Ag2CuRu2 (I4/mmm)

Ag2CuRu2 was modelled from Ag2CuIn2 (Fmmm; itself made from Ag by substitution) by replacing In by Ru.

How was it computed?
Structure relaxed by r2SCAN in our DFT code. Relaxed separately: the hybrid HSE06 (our DFT code) and PBEsol (our DFT code).

Computing times, on virtual CPUs of a shared AMD EPYC server
Method | k-points | One run
r2SCAN (our DFT code) | 11×11×11 | 59 s on 1 CPU
r2SCAN (VASP) | 11×11×11 | not given
PBEsol (our DFT code) | 11×11×11 | 36 s on 1 CPU
LAK (VASP) | 11×11×11 | not given
HISS (our DFT code) | 9×9×9 | 26 s on 8 CPUs
HSE06 (our DFT code) | 9×9×9 | 28 s on 8 CPUs
RPA@r2SCAN (VASP) | n/a | not given
One run is the wall time to compute the 5-atom cell from scratch, at fixed geometry with those k-points, plus any analysis of its bands, orbitals and charges, which differs between methods. The RPA's time for a cell covers about twenty starts of its program, on the primitive cell and several k-meshes, which count as one run.

HSE06 tends to make a metal's bands too wide and its moments too large, so a GGA is often nearer to measurement. The density of states is a broadened average over interpolated bands, and can be 20% or more from the value at the Fermi level itself.

Where are the atoms?
The crystal is tetragonal (I4/mmm). Its primitive cell in fractional coordinates:
a, b, c = 2.761, 2.761, 9.835 Å; α, β, γ = 98.07°, 81.93°, 90°
Cu 0.5 0.5 0
Ag 0.0966 0.9034 0.8068
Ag 0.9034 0.0966 0.1932
Ru 0.2917 0.7083 0.4167
Ru 0.7083 0.2917 0.5833

What does the calculation predict?
Formation energy (eV/atom): r2SCAN gives 0.257, HSE06 gives 0.261, PBEsol gives 0.241
Volume per atom (Å³): r2SCAN gives 14.70, HSE06 gives 14.83, PBEsol gives 14.37
Bulk modulus (GPa): HSE06 gives 125, PBEsol gives 180
Density of states at E_F (states/eV per atom): r2SCAN gives 0.70, HSE06 gives 0.59, PBEsol gives 0.71
Shear modulus (GPa): PBEsol gives 82
Debye temperature from elasticity (K): PBEsol gives 371

It has no band gap in r2SCAN, and the states at the Fermi level are mainly Ru d. It has none in HISS or HSE06 either. The machine-learned potential SevenNet-0 disagrees on the shear modulus, giving 9 GPa.

What is known of its stability?
At 0 K, PBEsol finds no imaginary vibration at the zone centre. In r2SCAN it is unstable against its elements. The RPA's numerical error is about 5 meV per atom in a crystal with a clear gap and 15 in one without, or at times three times that, so it doesn't resolve smaller differences. In RPA@r2SCAN (VASP), at the r2SCAN geometry, this crystal's formation energy from the elements is 0.241 eV/atom.